Relaxed structures: Bi3Sb3Se4Te5

One point defect at a time was put into Bi3Sb3Se4Te5: Te-on-Se antisite (next to 1 Bi and 2 Sb); Bi-on-Te antisite (next to 1 Bi and 2 Sb); Se interstitial. The perfect cell has 30 atoms. Its lattice was held, and the atoms relaxed.

Bi3Sb3Se4Te5 (P1), relaxed in r2SCAN+D3(BJ):
30
Lattice="0 8.4412 0 2.4341 0 -10.2125 -10.971 -2.1103 -0.0051" pbc="T T T"
Se -4.884 0.001 -10.186
Se -4.884 4.222 -10.186
Te -1.235 2.108 -10.06
Te -1.235 6.329 -10.06
Bi -6.033 2.111 -8.285
Bi -6.033 6.332 -8.285
Sb 1.327 2.109 -8.209
Sb 1.327 6.33 -8.209
Sb -2.531 0.003 -8.126
Sb -2.531 4.224 -8.126
Se -7.288 0 -6.76
Se -7.288 4.221 -6.76
Se -3.656 2.109 -6.65
Se -3.656 6.329 -6.65
Te 0 -0.001 -6.548
Te 0 4.22 -6.548
Te -8.517 2.111 -3.768
Te -8.517 6.331 -3.768
Te -1.198 2.111 -3.727
Te -1.198 6.331 -3.727
Se -4.958 -0.001 -3.453
Se -4.958 4.22 -3.453
Sb -9.735 0.002 -2.068
Sb -9.735 4.223 -2.068
Bi -2.523 0 -1.974
Bi -2.523 4.221 -1.974
Bi -6.115 2.108 -1.886
Bi -6.115 6.328 -1.886
Te -10.948 2.111 -0.04
Te -10.948 6.331 -0.04

Bi3Sb3Se4Te5 (P1), relaxed in PBE+D3(BJ):
30
Lattice="0 8.4341 0 2.4374 0 -9.863 -10.9657 -2.1085 -0.0002" pbc="T T T"
Se -4.881 0.002 -9.847
Se -4.881 4.219 -9.847
Te -1.234 2.107 -9.685
Te -1.234 6.324 -9.685
Bi -6.026 2.11 -7.933
Sb 1.329 2.106 -7.887
Bi -6.026 6.327 -7.933
Sb 1.329 6.323 -7.887
Sb -2.555 0.003 -7.795
Sb -2.555 4.22 -7.795
Se -7.273 0 -6.395
Se -7.273 4.217 -6.395
Se -3.663 2.108 -6.28
Se -3.663 6.325 -6.28
Te -0.001 -0.002 -6.225
Te -0.001 4.215 -6.225
Te -8.501 2.11 -3.757
Te -8.501 6.327 -3.757
Te -1.198 2.11 -3.71
Te -1.198 6.327 -3.71
Se -4.951 -0.001 -3.477
Se -4.951 4.216 -3.477
Sb -9.703 0.002 -2.023
Bi -2.527 0 -1.959
Sb -9.703 4.219 -2.023
Bi -2.527 4.217 -1.959
Bi -6.102 2.104 -1.886
Bi -6.102 6.321 -1.886
Te -10.941 2.11 -0.045
Te -10.941 6.327 -0.045

A neutral Te-on-Se antisite (next to 1 Bi and 2 Sb) in Bi3Sb3Se4Te5 (P1), 30-atom cell, relaxed in r2SCAN+D3(BJ):
30
Lattice="0 8.4412 0 2.4341 0 -10.2125 -10.971 -2.1103 -0.0051" pbc="T T T"
Se -4.893 0.002 -10.193
Se -4.869 4.22 -10.168
Te -1.22 2.108 -10.097
Te -1.244 6.33 -10.068
Bi -6.038 2.114 -8.31
Bi -6.079 6.33 -8.301
Sb 1.326 2.112 -8.23
Sb 1.316 6.327 -8.24
Sb -2.504 0.037 -8.115
Sb -2.505 4.184 -8.126
Se -7.307 0.002 -6.777
Se -7.306 4.219 -6.78
Se -3.641 2.109 -6.653
Te 0.014 0.01 -6.557
Te 0.021 4.21 -6.56
Te -3.691 6.33 -6.4
Te -8.509 2.111 -3.774
Te -8.51 6.333 -3.776
Te -1.202 2.114 -3.736
Te -1.15 6.328 -3.72
Se -4.979 0.004 -3.451
Se -4.967 4.215 -3.449
Sb -9.733 0.001 -2.088
Sb -9.711 4.223 -2.062
Bi -2.522 -0.004 -1.988
Bi -2.53 4.224 -1.981
Bi -6.127 2.102 -1.873
Bi -6.118 6.334 -1.884
Te 0 -0.002 -0.067
Te -10.94 2.115 -0.051

A neutral Te-on-Se antisite (next to 1 Bi and 2 Sb) in Bi3Sb3Se4Te5 (P1), 30-atom cell, relaxed in PBE+D3(BJ):
30
Lattice="0 8.4341 0 2.4374 0 -9.863 -10.9657 -2.1085 -0.0002" pbc="T T T"
Se -4.888 -0.002 -9.848
Se -4.863 4.22 -9.829
Te -1.214 2.104 -9.729
Te -1.238 6.325 -9.697
Bi -6.077 6.327 -7.96
Bi -6.032 2.112 -7.943
Sb 1.326 2.109 -7.909
Sb 1.318 6.321 -7.91
Sb -2.531 0.035 -7.797
Sb -2.528 4.186 -7.805
Se -7.293 0.001 -6.411
Se -7.291 4.215 -6.41
Se -3.649 2.108 -6.286
Te 0.01 0.005 -6.235
Te 0.015 4.207 -6.238
Te -3.698 6.324 -6.055
Te -8.495 2.112 -3.759
Te -8.494 6.326 -3.763
Te -1.199 2.115 -3.722
Te -1.139 6.324 -3.691
Se -4.977 0.009 -3.473
Se -4.963 4.207 -3.468
Sb -9.704 0 -2.04
Bi -2.528 -0.002 -1.978
Sb -9.67 4.22 -2.009
Bi -2.527 4.219 -1.962
Bi -6.116 2.1 -1.869
Bi -6.108 6.326 -1.879
Te -0.002 0.001 -0.078
Te -10.931 2.113 -0.056

A neutral Bi-on-Te antisite (next to 1 Bi and 2 Sb) in Bi3Sb3Se4Te5 (P1), 30-atom cell, relaxed in r2SCAN+D3(BJ):
30
Lattice="0 8.4412 0 2.4341 0 -10.2125 -10.971 -2.1103 -0.0051" pbc="T T T"
Te -8.508 2.103 -10.193
Se -4.848 4.201 -10.098
Se -4.79 0.018 -10.049
Te -1.243 2.112 -10.032
Te -1.238 6.333 -10.022
Bi -6.016 2.132 -8.283
Sb 1.373 2.119 -8.21
Bi -6.041 6.314 -8.24
Sb 1.331 6.312 -8.242
Sb -2.569 -0.007 -8.103
Sb -2.522 4.217 -8.097
Se -7.287 -0.021 -6.722
Se -7.271 4.232 -6.72
Se -3.658 2.095 -6.62
Se -3.664 6.352 -6.615
Te 0.054 -0.005 -6.477
Te 0.009 4.214 -6.514
Bi -8.497 6.317 -4.099
Te -8.511 2.109 -3.837
Te -1.287 2.116 -3.776
Te -1.256 6.335 -3.756
Se -4.971 0.003 -3.395
Se -4.966 4.23 -3.387
Sb -9.764 -0.05 -2.338
Sb -9.742 4.265 -2.289
Bi -2.517 -0.003 -1.922
Bi -2.513 4.232 -1.913
Bi -6.178 6.346 -1.934
Bi -6.138 2.124 -1.789
Te -10.928 6.327 -0.023

A neutral Bi-on-Te antisite (next to 1 Bi and 2 Sb) in Bi3Sb3Se4Te5 (P1), 30-atom cell, relaxed in PBE+D3(BJ):
30
Lattice="0 8.4341 0 2.4374 0 -9.863 -10.9657 -2.1085 -0.0002" pbc="T T T"
Te -8.499 2.112 -9.856
Se -4.851 0.005 -9.783
Se -4.877 4.208 -9.805
Te -1.244 2.108 -9.641
Te -1.233 6.328 -9.641
Bi -6.011 2.121 -7.936
Sb 1.364 2.132 -7.906
Bi -6.024 6.314 -7.912
Sb 1.322 6.309 -7.927
Sb -2.59 -0.008 -7.78
Sb -2.569 4.214 -7.761
Se -7.259 -0.008 -6.368
Se -7.26 4.225 -6.369
Te 0.014 -0.006 -6.189
Se -3.678 2.102 -6.249
Te -0.017 4.218 -6.202
Se -3.673 6.338 -6.236
Bi -8.461 6.321 -4.027
Te -8.503 2.111 -3.794
Te -1.245 2.109 -3.727
Te -1.237 6.332 -3.72
Se -4.947 0.001 -3.431
Se -4.935 4.212 -3.433
Sb -9.703 -0.043 -2.2
Sb -9.694 4.265 -2.182
Bi -2.518 -0.001 -1.913
Bi -2.508 4.214 -1.919
Bi -6.138 6.322 -1.909
Bi -6.112 2.11 -1.838
Te -10.931 6.327 -0.018

A neutral Se interstitial in Bi3Sb3Se4Te5 (P1), 30-atom cell, relaxed in r2SCAN+D3(BJ):
31
Lattice="0 8.4412 0 2.4341 0 -10.2125 -10.971 -2.1103 -0.0051" pbc="T T T"
Te -8.376 2.039 -10.166
Te -1.081 6.266 -10.154
Se -4.869 -0.055 -10.096
Te -1.153 2.036 -10.105
Se -4.871 4.142 -10.092
Bi -6.053 6.269 -8.297
Sb -2.388 -0.161 -8.199
Bi -6.015 2.039 -8.151
Sb 1.36 2.04 -8.201
Sb -2.394 4.243 -8.221
Sb 1.39 6.263 -8.176
Se -7.35 -0.089 -6.726
Se -7.331 4.174 -6.715
Se -3.52 6.259 -6.745
Te 0.076 4.169 -6.554
Te 0.072 -0.085 -6.542
Se -3.854 0.849 -6.207
Se -3.85 3.23 -6.217
Te -8.436 2.043 -3.744
Te -1.093 2.049 -3.743
Te -8.434 6.263 -3.725
Te -1.126 6.256 -3.74
Se -5.002 -0.104 -3.304
Se -4.954 4.19 -3.287
Sb -9.672 -0.068 -2.056
Sb -9.683 4.157 -2.079
Bi -2.472 -0.053 -2.021
Bi -2.455 4.138 -1.988
Bi -6.113 2.041 -1.767
Bi -6.122 6.263 -1.72
Te -10.898 6.269 -0.046

A neutral Se interstitial in Bi3Sb3Se4Te5 (P1), 30-atom cell, relaxed in PBE+D3(BJ):
31
Lattice="0 8.4341 0 2.4374 0 -9.863 -10.9657 -2.1085 -0.0002" pbc="T T T"
Te -8.374 2.036 -9.834
Te -1.031 6.263 -9.828
Se -4.899 -0.036 -9.728
Te -1.148 2.033 -9.732
Se -4.913 4.118 -9.733
Sb -2.38 4.249 -7.973
Sb -2.38 -0.168 -7.948
Sb 1.384 2.036 -7.884
Bi -6.042 6.267 -7.899
Sb 1.415 6.258 -7.869
Bi -5.975 2.042 -7.782
Se -3.55 6.254 -6.38
Se -7.342 -0.089 -6.338
Se -7.323 4.174 -6.325
Te 0.067 4.166 -6.254
Te 0.067 -0.089 -6.24
Se -3.823 0.823 -5.928
Se -3.823 3.249 -5.948
Te -8.429 2.046 -3.73
Te -1.075 2.047 -3.743
Te -8.422 6.255 -3.698
Te -1.128 6.252 -3.747
Se -5.043 -0.133 -3.264
Se -4.987 4.21 -3.246
Sb -9.642 -0.065 -2.01
Bi -2.461 -0.051 -2.04
Bi -2.43 4.132 -1.998
Sb -9.662 4.152 -2.028
Bi -6.13 2.04 -1.74
Bi -6.146 6.253 -1.662
Te -10.9 6.267 -0.058
